Relaxed structures: AsTaF8

Hydrostatic pressure was applied to AsTaF8. The atoms and the lattice relaxed at each pressure.

AsTaF8 (Cmmm), unstable to distortion according to a learned potential, relaxed in PBE+D3(BJ) (GPAW):
{"group": "Cmmm", "cell": {"a": 6.009, "b": 7.489, "c": 6.815}, "sites": [["As", "2d", 0, 0, 0.5], ["F", "4i", 0, 0.2526, 0], ["F", "4j", 0, 0.2472, 0.5], ["F", "8o", 0.2142, 0, 0.216], ["Ta", "2a", 0, 0, 0]]}

AsTaF8 (Cmmm), at 0.5 GPa, relaxed in PBE+D3(BJ) (GPAW):
{"group": "Cmmm", "cell": {"a": 5.915, "b": 7.372, "c": 6.796}, "sites": [["As", "2d", 0, 0, 0.5], ["F", "4i", 0, 0.2564, 0], ["F", "4j", 0, 0.2515, 0.5], ["F", "8o", 0.2172, 0, 0.2168], ["Ta", "2a", 0, 0, 0]]}

AsTaF8 (Cmmm), at 1 GPa, relaxed in PBE+D3(BJ) (GPAW):
{"group": "Cmmm", "cell": {"a": 5.835, "b": 7.278, "c": 6.781}, "sites": [["As", "2d", 0, 0, 0.5], ["F", "4i", 0, 0.2596, 0], ["F", "4j", 0, 0.255, 0.5], ["F", "8o", 0.2197, 0, 0.2175], ["Ta", "2a", 0, 0, 0]]}

AsTaF8 (Cmmm), at 1.5 GPa, relaxed in PBE+D3(BJ) (GPAW):
{"group": "Cmmm", "cell": {"a": 5.789, "b": 7.164, "c": 6.77}, "sites": [["As", "2d", 0, 0, 0.5], ["F", "4i", 0, 0.2636, 0], ["F", "4j", 0, 0.2594, 0.5], ["F", "8o", 0.2207, 0, 0.2182], ["Ta", "2a", 0, 0, 0]]}

AsTaF8 (Cmmm), at 2 GPa, relaxed in PBE+D3(BJ) (GPAW):
{"group": "Cmmm", "cell": {"a": 5.74, "b": 7.082, "c": 6.759}, "sites": [["As", "2d", 0, 0, 0.5], ["F", "4i", 0, 0.2666, 0], ["F", "4j", 0, 0.2627, 0.5], ["F", "8o", 0.222, 0, 0.2189], ["Ta", "2a", 0, 0, 0]]}
